Relaxed structures: K5H3F2

Films of K5H3F2 with (010) faces were cut to different thicknesses. Each has the bulk's composition, and bare surfaces. Indices refer to the conventional cell of the ordered crystal (C2/m). On the cubic axes of the simpler crystal in which H and F aren't told apart, (010) is of the type {110}. The in-plane lattice was held at the bulk's, and all atoms relaxed.

The (010) surface of K5H3F2 (C2/m), 3.8 Å film, relaxed in r2SCAN (VASP):
20
Lattice="11.6418 0.001 0 -2.6063 9.1473 0 0 0 14.9227" pbc="T T F"
K 4.518 4.574 6.264
H 5.821 0.001 6.39
K 3.039 0.939 6.535
H 7.221 3.748 6.517
H 1.815 5.401 6.517
K 5.996 8.209 6.535
K 9.854 2.707 6.808
K -0.818 6.441 6.808
F 0.612 1.756 7.006
F 8.424 7.393 7.006
F 3.906 2.819 7.917
F 5.13 6.33 7.917
K 6.306 1.868 8.114
K 2.73 7.28 8.114
H 8.939 0.828 8.406
K 1.479 3.635 8.388
K 7.557 5.513 8.388
H 0.097 8.321 8.406
H -1.303 4.574 8.533
K 0 0 8.659

The (010) surface of K5H3F2 (C2/m), 3.8 Å film, relaxed in PBEsol (Quantum ESPRESSO):
20
Lattice="11.53 0.0001 0 -2.582 9.0717 0 0 0 14.9227" pbc="T T F"
K 4.474 4.536 6.325
H 5.765 0 6.454
K 3.033 0.928 6.56
H 7.128 3.7 6.553
H 1.82 5.371 6.553
K 5.915 8.144 6.56
K 9.746 2.685 6.785
K -0.798 6.387 6.785
F 0.61 1.753 6.979
F 8.338 7.319 6.979
F 3.864 2.783 7.944
F 5.084 6.289 7.944
K 6.258 1.851 8.138
K 2.69 7.221 8.138
H 8.876 0.836 8.369
K 1.441 3.608 8.362
K 7.507 5.463 8.362
H 0.072 8.236 8.369
H -1.291 4.536 8.469
K 0 0 8.597

The (010) surface of K5H3F2 (C2/m), 3.8 Å film, relaxed in PBEsol+D3 (SIESTA):
20
Lattice="11.5072 -0.0009 0 -2.5777 9.0556 0 0 0 14.9227" pbc="T T F"
K 4.465 4.527 6.285
H 5.754 0 6.409
K 3.009 0.921 6.54
H 7.125 3.705 6.533
H 1.804 5.349 6.533
K 5.921 8.134 6.54
K 9.731 2.684 6.806
K -0.801 6.371 6.806
F 0.605 1.746 7.006
F 8.324 7.309 7.006
F 3.86 2.782 7.917
F 5.07 6.273 7.917
K 6.241 1.843 8.117
K 2.688 7.212 8.117
H 8.846 0.821 8.39
K 1.456 3.606 8.382
K 7.474 5.448 8.382
H 0.083 8.234 8.39
H -1.289 4.528 8.514
K 0 0 8.638

The (010) surface of K5H3F2 (C2/m), 5.8 Å film, relaxed in r2SCAN (VASP):
30
Lattice="11.6418 0.001 0 -2.6063 9.1473 0 0 0 16.8454" pbc="T T F"
H 5.821 0.001 6.527
K 9.884 2.671 6.502
H 7.159 3.73 6.47
H 1.876 5.418 6.47
K -0.849 6.477 6.502
K 3.144 1.046 6.57
K 4.518 4.574 6.591
K 5.891 8.102 6.57
F 0.67 1.792 6.676
F 8.366 7.356 6.676
K 0 0 8.423
H 9.077 0.886 8.423
K 6.472 1.858 8.423
F 3.884 2.79 8.423
K 1.281 3.608 8.423
H -1.303 4.574 8.423
K 7.754 5.541 8.423
F 5.152 6.358 8.423
K 2.563 7.291 8.423
H -0.042 8.263 8.423
F 0.67 1.792 10.17
F 8.366 7.356 10.17
H 5.821 0.001 10.319
K 3.144 1.046 10.276
K 9.884 2.671 10.344
K 4.518 4.574 10.254
K -0.849 6.477 10.344
K 5.891 8.102 10.276
H 7.159 3.73 10.376
H 1.876 5.418 10.376

The (010) surface of K5H3F2 (C2/m), 5.8 Å film, relaxed in PBEsol (Quantum ESPRESSO):
30
Lattice="11.53 0.0001 0 -2.582 9.0717 0 0 0 16.8454" pbc="T T F"
H 5.765 0 6.544
K 9.778 2.65 6.523
H 7.087 3.68 6.503
H 1.861 5.392 6.503
K -0.83 6.422 6.523
K 3.112 1.03 6.585
K 4.474 4.536 6.607
K 5.835 8.042 6.585
F 0.659 1.785 6.684
F 8.289 7.287 6.684
K 0 0 8.423
H 8.994 0.874 8.423
K 6.409 1.832 8.423
F 3.842 2.764 8.423
K 1.263 3.588 8.423
H -1.291 4.536 8.423
K 7.685 5.484 8.423
F 5.106 6.308 8.423
K 2.539 7.239 8.423
H -0.046 8.198 8.423
F 0.659 1.785 10.162
K 4.474 4.536 10.239
F 8.289 7.287 10.162
H 5.765 0 10.302
K 3.112 1.03 10.261
K 9.778 2.65 10.322
H 7.087 3.68 10.343
H 1.861 5.392 10.343
K -0.83 6.422 10.322
K 5.835 8.042 10.261

The (010) surface of K5H3F2 (C2/m), 5.8 Å film, relaxed in PBEsol+D3 (SIESTA):
30
Lattice="11.5072 -0.0009 0 -2.5777 9.0556 0 0 0 16.8454" pbc="T T F"
H 5.754 0 6.527
K 9.77 2.645 6.513
H 7.081 3.683 6.467
H 1.848 5.372 6.467
K -0.841 6.409 6.513
K 3.112 1.023 6.577
K 4.465 4.527 6.59
K 5.817 8.032 6.577
F 0.665 1.777 6.677
F 8.265 7.277 6.677
K 0 0 8.423
H 8.978 0.878 8.423
K 6.402 1.836 8.423
F 3.841 2.761 8.423
K 1.266 3.585 8.423
H -1.289 4.528 8.423
K 7.663 5.47 8.423
F 5.088 6.294 8.423
K 2.528 7.219 8.423
H -0.048 8.177 8.423
F 0.665 1.777 10.168
F 8.265 7.277 10.168
H 5.754 0 10.318
K 3.112 1.023 10.268
K 9.77 2.645 10.332
K 4.465 4.527 10.255
K -0.841 6.409 10.332
K 5.817 8.032 10.268
H 7.081 3.683 10.378
H 1.848 5.372 10.378
